Orthorhombic Ir2CuAgAl4 from first principles

This crystal was built from IrCuAl2 (Cmme) by replacing 50% of the Cu by Pt in an ordered pattern, then replacing Pt by Ag.

We optimised the atoms and lattice with plane-wave r2SCAN in our DFT code, keeping the symmetry. For comparison we relaxed it with the hybrid HSE06 (our DFT code), PBEsol (our DFT code) and the machine-learned potential PET-OMat-S.

Computing times, on virtual CPUs of a shared AMD EPYC server
Method | k-points | One run
r2SCAN (our DFT code) | 9×9×8 | 1.9 min on 1 CPU
r2SCAN (VASP) | 9×9×8 | not given
PBEsol (our DFT code) | 9×9×8 | 72 s on 1 CPU
TPSS (VASP) | 9×9×8 | not given
r2SCAN-L (VASP) | 9×9×8 | not given
HSE06 (our DFT code) | 7×7×7 | 53 s on 6 CPUs
PET-OMat-S | n/a | under 1 s on 1 CPU
One run is the wall time to compute the 8-atom cell from scratch, at fixed geometry with those k-points, plus any analysis of its bands, orbitals and charges, which differs between methods.

HSE06 tends to make a metal's bands too wide and its moments too large, so a GGA is often nearer to measurement. The density of states is a broadened average over interpolated bands, and can be 20% or more from the value at the Fermi level itself.

Formation energy (eV/atom): r2SCAN gives −0.641, HSE06 gives −0.718, PBEsol gives −0.602, PET-OMat-S gives −0.592
Volume per atom (Å³): r2SCAN gives 13.92, HSE06 gives 13.92, PBEsol gives 13.85, PET-OMat-S gives 14.26
Bulk modulus (GPa): HSE06 gives 184, PBEsol gives 185, PET-OMat-S gives 169
Density of states at E_F (states/eV per atom): r2SCAN gives 0.08, HSE06 gives 0.05, PBEsol gives 0.08
Shear modulus (GPa): HSE06 gives 105, PBEsol gives 97, PET-OMat-S gives 88
Debye temperature from elasticity (K): HSE06 gives 447, PBEsol gives 431, PET-OMat-S gives 412

It has no band gap in r2SCAN. It has none in HSE06 either.

At 0 K, r2SCAN finds no imaginary vibration at the zone centre.

data_Ir2CuAgAl4
_symmetry_space_group_name_H-M 'C222'
_symmetry_Int_Tables_number 21
_cell_length_a 5.151
_cell_length_b 8.198
_cell_length_c 5.276
_cell_angle_alpha 90
_cell_angle_beta 90
_cell_angle_gamma 90
loop_
_atom_site_label
_atom_site_fract_x
_atom_site_fract_y
_atom_site_fract_z
Al1 0 0.5 0.5
Al2 0 0 0.5
Al3 0.25 0.75 0.1783
Ag1 0 0.5 0
Cu1 0 0 0
Ir1 0.25 0.25 0.3246